Computed properties of CoPd2PtSe6 (R-3)

This crystal was derived from CoPd3Se6 (R-3) by replacing 33.3% of the Pd by Pt in an ordered pattern.

r2SCAN: meta-GGA DFT (our DFT code), gave the structure
HSE06: hybrid DFT (our DFT code), relaxed for itself
PBEsol: plane-wave DFT (our DFT code), relaxed for itself

Computing times, on virtual CPUs of a shared AMD EPYC server
Method | k-points | One run
r2SCAN (our DFT code) | 6×6×6 | 79 s on 1 CPU
PBEsol (our DFT code) | 6×6×6 | 40 s on 1 CPU
r2SCAN+rVV10 (our DFT code) | 6×6×6 | 49 s on 1 CPU
OFR2 (VASP) | 6×6×6 | not given
HSE06 (our DFT code) | 6×6×6 | 54 s on 8 CPUs
PBEsol+DMFT (w2dynamics) | 8×8×8 | not given
One run is the wall time to compute the 10-atom cell from scratch, at fixed geometry with those k-points, plus any analysis of its bands, orbitals and charges, which differs between methods. DMFT's k-points and times are for primitive cells, which can have fewer atoms, and one run covers its bands and all the iterations of its loop.

The properties listed below are for a state with no moment on Co. HSE06 tends to make a metal's bands too wide and its moments too large, so a GGA is often nearer to measurement. The density of states is a broadened average over interpolated bands, and can be 20% or more from the value at the Fermi level itself.

The crystal is trigonal (R-3). Its primitive cell in extended XYZ format, in Å:
10
Lattice="3.1851 1.8389 5.5419 -3.1851 1.8389 5.5419 0 -3.6778 5.5419" pbc="T T T"
Co 0 0 0
Se -1.182 -1.808 9.755
Se 1.182 1.808 6.871
Se -0.975 1.928 9.755
Se 0.975 -1.928 6.871
Se 2.157 -0.12 9.755
Se -2.157 0.12 6.871
Pt 0 0 8.313
Pd 0 0 11.199
Pd 0 0 5.426

At 0 K, PBEsol finds no imaginary vibration at the zone centre. Its r2SCAN energy of mixing from CoPd3Se6 and CoPt3Se6 in the R-3 structure is +34 meV/atom.

Formation energy (eV/atom): r2SCAN gives −0.259, HSE06 gives −0.263, PBEsol gives −0.271
Volume per atom (Å³): r2SCAN gives 19.48, HSE06 gives 19.39, PBEsol gives 18.61
Bulk modulus (GPa): r2SCAN gives 73, HSE06 gives 69, PBEsol gives 81
Density of states within 0.4 eV of E_F (states/eV per atom): r2SCAN gives 0.52, HSE06 gives 0.37, PBEsol gives 0.56
Shear modulus (GPa): r2SCAN gives 28, HSE06 gives 24, PBEsol gives 29
Debye temperature from elasticity (K): r2SCAN gives 231, HSE06 gives 215, PBEsol gives 233

It has no band gap in r2SCAN. It has none in HSE06 either. Dynamical mean-field theory (PBEsol+DMFT in w2dynamics; U = 7.3 eV and J = 0.88 eV on Co d; U = 5.1 eV and J = 0.7 eV on Pd d; a static U of 3 eV on Se p) describes the paramagnet at 600 K. Such results depend on U and J, and some true Mott insulators stay metals. The paramagnet is a Fermi liquid. It has a mass enhancement of 1.2 and no large unscreened d moment.